Relaxed structures: Hf3Sn2Se5Te5

One point defect at a time was put into Hf3Sn2Se5Te5: Se vacancy (site 5 of 5); Te vacancy (site 3 of 5). The perfect cell has 30 atoms. Its lattice was held, and the atoms relaxed.

A neutral Se vacancy (site 5 of 5) in Hf3Sn2Se5Te5 (P1), 30-atom cell, relaxed in r2SCAN+D3(BJ):
29
Lattice="0.0763 3.877 6.6277 -0.0763 3.877 -6.6277 -16.9809 -1.9385 -0.2025" pbc="T T T"
Te -4.663 3.873 -4.69
Te -12.277 1.937 -2.161
Te -15.81 -0.067 -2.001
Te -15.811 3.938 -2.003
Se -9.054 0.018 -1.675
Se -9.06 3.864 -1.675
Se -5.755 1.96 -1.49
Se -5.731 5.799 -1.512
Se -2.195 3.874 -1.448
Hf -13.454 0.177 -0.43
Hf -13.454 3.7 -0.432
Hf -10.134 5.818 -0.279
Hf -16.928 1.936 -0.249
Hf -10.012 1.941 -0.174
Sn -6.803 -0.017 0.064
Sn -3.467 1.973 0.114
Sn -6.818 3.896 0.081
Sn -3.462 5.778 0.11
Se -14.579 1.939 1.147
Te -11.442 -0.031 1.495
Te -11.444 3.911 1.495
Se -8.165 5.82 1.492
Se -8.14 1.937 1.576
Te -0.867 1.884 1.774
Te -0.862 5.864 1.774
Te -4.616 3.879 1.984
Te -12.378 1.939 4.602
Se -2.302 3.878 5.01
Hf -0.229 3.875 6.39

A neutral Se vacancy (site 5 of 5) in Hf3Sn2Se5Te5 (P1), 30-atom cell, relaxed in rVV10:
29
Lattice="0.0703 3.8984 6.5221 -0.0704 3.8983 -6.5221 -17.4849 -1.9491 -0.1781" pbc="T T T"
Te -4.824 3.895 -4.307
Te -12.726 1.949 -2.223
Te -16.27 -0.069 -1.924
Se -9.398 3.881 -1.877
Te -16.271 3.967 -1.927
Se -6.037 1.962 -1.491
Se -2.187 3.897 -1.471
Se -6.007 5.834 -1.512
Hf -10.4 5.849 -0.479
Hf -13.833 0.174 -0.404
Hf -10.295 1.948 -0.37
Hf -13.834 3.724 -0.405
Hf -17.445 1.95 -0.17
Sn -3.514 5.814 0.146
Sn -6.914 -0.016 0.238
Sn -3.517 1.983 0.154
Sn -6.942 3.914 0.231
Se -14.987 1.949 1.203
Te -11.697 -0.035 1.414
Te -11.697 3.932 1.413
Se -8.482 1.947 1.543
Se -8.501 5.849 1.463
Te -0.881 1.904 1.867
Te -0.874 5.894 1.868
Te -4.797 3.902 2.226
Te -12.811 1.949 4.446
Se -9.322 3.916 4.646
Se -2.296 3.901 4.915
Hf -0.218 3.899 6.356

A neutral Te vacancy (site 3 of 5) in Hf3Sn2Se5Te5 (P1), 30-atom cell, relaxed in r2SCAN+D3(BJ):
29
Lattice="0.0763 3.877 6.6277 -0.0763 3.877 -6.6277 -16.9809 -1.9385 -0.2025" pbc="T T T"
Hf -0.079 3.843 -6.526
Se -14.63 1.975 -5.376
Te -4.738 3.874 -4.591
Se -8.922 3.875 -2.144
Te -16.009 -0.001 -2.045
Te -12.454 1.875 -2.022
Te -15.876 3.878 -1.973
Se -9.059 0.003 -1.869
Se -5.704 1.949 -1.428
Se -2.194 3.865 -1.357
Se -5.738 5.804 -1.445
Hf -9.98 2.106 -0.698
Hf -9.973 5.65 -0.698
Hf -13.895 -0.001 -0.399
Hf -13.627 3.876 -0.246
Sn -6.738 0.002 0.1
Hf -0.002 3.907 0.099
Sn -3.38 1.937 0.235
Sn -6.705 3.875 0.213
Sn -3.411 5.818 0.186
Se -8.325 1.823 1.322
Se -14.553 1.901 1.252
Te -11.159 3.879 1.265
Se -8.322 5.933 1.325
Te -0.953 1.938 1.93
Te -0.971 5.814 1.935
Te -4.614 3.882 2.112
Te -12.373 2.002 4.609
Se -2.118 3.889 5.27

A neutral Te vacancy (site 3 of 5) in Hf3Sn2Se5Te5 (P1), 30-atom cell, relaxed in rVV10:
29
Lattice="0.0703 3.8984 6.5221 -0.0704 3.8983 -6.5221 -17.4849 -1.9491 -0.1781" pbc="T T T"
Hf -17.55 1.917 -6.596
Se -15.078 1.982 -5.18
Se -8.692 2.079 -5.177
Te -4.849 3.888 -4.338
Se -9.253 3.897 -2.187
Te -16.416 -0.004 -2.021
Te -12.844 1.893 -1.982
Te -16.287 3.9 -1.937
Se -5.958 1.959 -1.5
Se -2.149 3.881 -1.466
Se -5.995 5.84 -1.524
Hf -10.283 2.095 -0.71
Hf -10.28 5.702 -0.709
Hf -14.289 -0.001 -0.325
Hf -14.002 3.897 -0.155
Hf -17.474 1.98 -0.082
Sn -3.477 5.841 0.076
Sn -6.881 0.002 0.185
Sn -3.433 1.958 0.164
Sn -6.91 3.898 0.262
Se -8.622 1.822 1.343
Se -15.005 1.914 1.342
Te -11.478 3.898 1.308
Te -1.001 5.843 1.945
Te -0.964 1.951 1.955
Te -4.796 3.911 2.274
Te -12.77 2.005 4.543
Se -9.354 3.899 4.556
Se -2.097 3.916 5.073
